Crystal record: Ir2NiCu (P-6m2)

This crystal was modelled from Co2NiCu (P-6m2; itself made from Co by substitution) by replacing Co by Ir.

VASP relaxed the cell in PBE, with PBE PAW potentials (Ni, Cu, Ir), a 500 eV cutoff, Gaussian smearing of 0.1 eV. A copy was also relaxed with the machine-learned potential SevenNet-0.

Computing times, on virtual CPUs of a shared server
Method | k-points | One run
PBE (VASP) | 16×16×4 | not given
r2SCAN (GPAW) | 16×16×4 | 7 min on 6 CPUs
SevenNet-0 | n/a | under 1 s on 1 CPU
One run is the wall time to compute the 4-atom cell from scratch, at fixed geometry with those k-points, plus any analysis of its bands, orbitals and charges, which differs between methods.

The plasma energy is the unscreened one, from the bands' slopes on the Fermi surface, which was sampled on a fine grid of its own, and not on the k-mesh. It is not the plasmon's energy, which is shifted by transitions between bands. Among metals that have been measured, Drude fits to optical data mostly come within 10% of such values for simple and noble metals. They are up to about 40% lower for transition metals and their compounds, and lower still for strongly correlated ones. The mean over directions is a root mean square, and can be far from the value in any one direction: here the values in the basal plane and along c differ by a factor of up to 1.9. Spin-orbit coupling can matter with Ir: in tests on metals with 5d elements, it lowered the plasma energy by 5% typically and 17% at most. The spins were started parallel, and another order may lie lower.

Formation energy (eV/atom): PBE gives 0.095, SevenNet-0 gives 0.115
Spin moment per atom (μB): PBE gives 0.40
Volume per atom (Å³): PBE gives 13.32, SevenNet-0 gives 13.06
Drude plasma energy (mean over directions), in eV: PBE gives 5.14

It has no band gap in PBE, and the states at the Fermi level are mainly Ir d and Ni d. In Quantum ESPRESSO, PBE converged to another spin state. All-electron LDA (VWN) in the program FLEUR disagrees on the spin moment per atom, giving 0.00 μB. r2SCAN in the program GPAW disagrees on the spin moment per atom, giving 0.56 μB.

At 0 K, SevenNet-0 finds no imaginary vibration in a supercell of 64 atoms. In PBE it is unstable against its elements.

data_Ir2NiCu
_symmetry_space_group_name_H-M 'P-6m2'
_symmetry_Int_Tables_number 187
_cell_length_a 2.69
_cell_length_b 2.69
_cell_length_c 8.504
_cell_angle_alpha 90
_cell_angle_beta 90
_cell_angle_gamma 120
loop_
_atom_site_label
_atom_site_fract_x
_atom_site_fract_y
_atom_site_fract_z
Ir1 0 0 0.2563
Ni1 0.6667 0.3333 0.5
Cu1 0.6667 0.3333 0